Relaxed structures: Ca6AuSb2

Films of Ca6AuSb2 with (10-10) faces were cut to different thicknesses. Each has the bulk's composition, and bare surfaces. Indices refer to the conventional cell of the ordered crystal (P-62m). The in-plane lattice was held at the bulk's, and all atoms relaxed.

Ca6AuSb2 (P-62m), relaxed in PBEsol:
{"group": "P-62m", "cell": {"a": 8.216, "c": 4.538}, "sites": [["Au", "1a", 0, 0, 0], ["Ca", "3f", 0, 0.4067, 0], ["Ca", "3g", 0, 0.7525, 0.5], ["Sb", "2d", "1/3", "2/3", 0.5]]}

The (10-10) surface of Ca6AuSb2 (P-62m), 7.1 Å film, relaxed in r2SCAN:
9
Lattice="8.2857 0 0 0 4.6059 0 0 0 18.7881" pbc="T T F"
Ca 6.277 0 6.559
Sb 8.193 2.303 7.14
Ca 2.972 2.303 7.473
Ca 0.677 0 9.394
Au 3.998 0 9.394
Ca 6.013 2.303 9.394
Ca 2.972 2.303 11.315
Sb 8.193 2.303 11.648
Ca 6.277 0 12.229

The (10-10) surface of Ca6AuSb2 (P-62m), 7.1 Å film, relaxed in PBEsol:
9
Lattice="8.2156 0 0 0 4.5382 0 0 0 18.7881" pbc="T T F"
Ca 6.189 0 6.62
Sb 8.13 2.269 7.145
Ca 2.953 2.269 7.511
Ca 0.671 0 9.394
Au 3.987 0 9.394
Ca 5.985 2.269 9.394
Ca 2.953 2.269 11.277
Sb 8.13 2.269 11.644
Ca 6.189 0 12.169

The (10-10) surface of Ca6AuSb2 (P-62m), 14.2 Å film, relaxed in r2SCAN:
18
Lattice="8.2857 0 0 0 4.6059 0 0 0 25.9034" pbc="T T F"
Ca 6.297 0 6.711
Sb 8.283 2.303 7.219
Ca 3.063 2.303 7.391
Au 4.131 0 9.288
Ca 0.691 0 9.407
Ca 6.12 2.303 9.424
Ca 3.009 2.303 11.018
Sb 8.218 2.303 11.879
Ca 5.76 0 12.303
Ca 1.617 0 13.6
Sb 4.075 2.303 14.025
Ca 7.152 2.303 14.886
Ca 4.833 0 16.496
Ca 1.977 2.303 16.48
Au 8.274 0 16.616
Ca 7.205 2.303 18.512
Sb 4.14 2.303 18.685
Ca 2.154 0 19.193

The (10-10) surface of Ca6AuSb2 (P-62m), 14.2 Å film, relaxed in PBEsol:
18
Lattice="8.2156 0 0 0 4.5382 0 0 0 25.9034" pbc="T T F"
Ca 6.222 0 6.767
Sb 8.214 2.269 7.26
Ca 3.041 2.269 7.439
Au 4.091 0 9.292
Ca 0.693 0 9.44
Ca 6.072 2.269 9.461
Ca 2.988 2.269 11.036
Sb 8.15 2.269 11.88
Ca 5.714 0 12.316
Ca 1.606 0 13.588
Sb 4.043 2.269 14.024
Ca 7.096 2.269 14.868
Ca 1.965 2.269 16.443
Ca 4.801 0 16.464
Au 8.199 0 16.611
Ca 7.149 2.269 18.464
Sb 4.106 2.269 18.643
Ca 2.114 0 19.137

The (10-10) surface of Ca6AuSb2 (P-62m), 21.3 Å film, relaxed in r2SCAN:
27
Lattice="8.2857 0 0 0 4.6059 0 0 0 33.0188" pbc="T T F"
Ca 6.326 0 6.656
Sb 0.019 2.303 7.159
Ca 3.084 2.303 7.376
Au 4.157 0 9.275
Ca 0.724 0 9.366
Ca 6.147 2.303 9.375
Ca 3.05 2.303 11.025
Sb 8.251 2.303 11.781
Ca 5.802 0 12.281
Ca 1.617 0 13.598
Sb 4.082 2.303 14.074
Ca 7.201 2.303 14.753
Ca 4.856 0 16.509
Au 8.226 0 16.509
Ca 1.997 2.303 16.509
Ca 7.201 2.303 18.266
Sb 4.082 2.303 18.945
Ca 1.617 0 19.42
Ca 5.802 0 20.738
Sb 8.251 2.303 21.237
Ca 3.05 2.303 21.994
Ca 6.147 2.303 23.644
Ca 0.724 0 23.653
Au 4.157 0 23.744
Ca 3.084 2.303 25.643
Sb 0.019 2.303 25.86
Ca 6.326 0 26.362

The (10-10) surface of Ca6AuSb2 (P-62m), 21.3 Å film, relaxed in PBEsol:
27
Lattice="8.2156 0 0 0 4.5382 0 0 0 33.0188" pbc="T T F"
Ca 6.248 0 6.745
Sb 0.018 2.269 7.232
Ca 3.061 2.269 7.451
Au 4.117 0 9.304
Ca 0.725 0 9.428
Ca 6.098 2.269 9.442
Ca 3.026 2.269 11.071
Sb 8.182 2.269 11.816
Ca 5.747 0 12.319
Ca 1.611 0 13.62
Sb 4.05 2.269 14.096
Ca 7.143 2.269 14.765
Ca 4.822 0 16.509
Au 8.159 0 16.509
Ca 1.986 2.269 16.509
Ca 7.143 2.269 18.254
Sb 4.05 2.269 18.923
Ca 1.611 0 19.399
Ca 5.747 0 20.7
Sb 8.182 2.269 21.203
Ca 3.026 2.269 21.948
Ca 0.725 0 23.591
Ca 6.098 2.269 23.576
Au 4.117 0 23.715
Ca 3.061 2.269 25.568
Sb 0.018 2.269 25.786
Ca 6.248 0 26.274
